Computed properties of Li2Lu2Pd2SnSi (R3m)

Li2Lu2Pd2SnSi was built from LiLuPdGe (F-43m) by making a 1 + 1 superlattice of Ge and Si (111) planes, then replacing Ge by Sn.

Structure relaxed by r2SCAN in our DFT code. Relaxed separately: the hybrid HSE06 (our DFT code), PBEsol (our DFT code) and the machine-learned potential PET-OMat-S.

Computing times, on virtual CPUs of a shared AMD EPYC server
Method | k-points | One run
r2SCAN (our DFT code) | 6×6×6 | 69 s on 1 CPU
PBEsol (our DFT code) | 6×6×6 | 38 s on 1 CPU
r2SCAN (GPAW, second run) | 6×6×6 | not given
mTASK (VASP) | 6×6×6 | not given
SCAN0 (VASP) | 4×4×4 | not given
HSE06 (our DFT code) | 4×4×4 | 60 s on 2 CPUs
PET-OMat-S | n/a | under 1 s on 1 CPU
One run is the wall time to compute the 8-atom cell from scratch, at fixed geometry with those k-points, plus any analysis of its bands, orbitals and charges, which differs between methods. Semilocal runs correct the energies, forces and stresses of HSE06 (our DFT code) for a coarse k-mesh, and a single run's time leaves them out.

The HSE06 k-mesh is coarse, which can put its gap about 0.05 eV off.

The crystal is trigonal (R3m). Its primitive cell in POSCAR format:
Li2Lu2Pd2SnSi
1.0
4.5837 0 0
-2.2918 3.9696 0
-2.2918 1.3232 7.4843
Li Si Sn Pd Lu
2 1 1 2 2
Direct
0.0013 0.9987 0.004
0.4973 0.5027 0.4918
0.3743 0.6257 0.1228
0.8751 0.1249 0.6253
0.7476 0.2524 0.2428
0.2545 0.7455 0.7634
0.123 0.877 0.3689
0.627 0.373 0.8809

Property | r2SCAN | HSE06 | PBEsol | PET-OMat-S
Band gap (eV) | 0.47 | 0.55 | 0.46 | n/a
Formation energy (eV/atom) | −0.766 | −0.846 | −0.762 | −0.733
Volume per atom (Å³) | 17.02 | 17.13 | 16.65 | 17.29
Bulk modulus (GPa) | 100 | n/a | 103 | 93
Harmonic-mean electron mass (m_e) | 0.414 | 0.351 | 0.448 | n/a
Harmonic-mean hole mass (m_e) | 0.21 | 0.19 | 0.24 | n/a

In r2SCAN the gap is indirect; the valence edge is mainly Lu d; the conduction edge is mainly Lu d and Pd d. SCAN0 typically makes a semiconductor's gap 0.7 eV too wide. The hybrid SCAN0 in the program VASP disagrees on the band gap, giving 1.32 eV.

At 0 K, PBEsol finds no imaginary vibration at the zone centre.